Relaxed structures: Hg2SSe

In Hg2SSe, every Hg atom was replaced by Mg, Zn or Cd. Each began in the structure of Hg2SSe, and the atoms and the lattice relaxed within its symmetry.

Cd2SSe (P3m1), held on the lattice of Hg2SSe, relaxed in PBE (VASP):
{"group": "P3m1", "cell": {"a": 4.336, "c": 7.106}, "sites": [["Cd", "1a", 0, 0, 0.0108], ["Cd", "1b", "1/3", "2/3", 0.4902], ["S", "1a", 0, 0, 0.3772], ["Se", "1b", "1/3", "2/3", 0.8736]]}
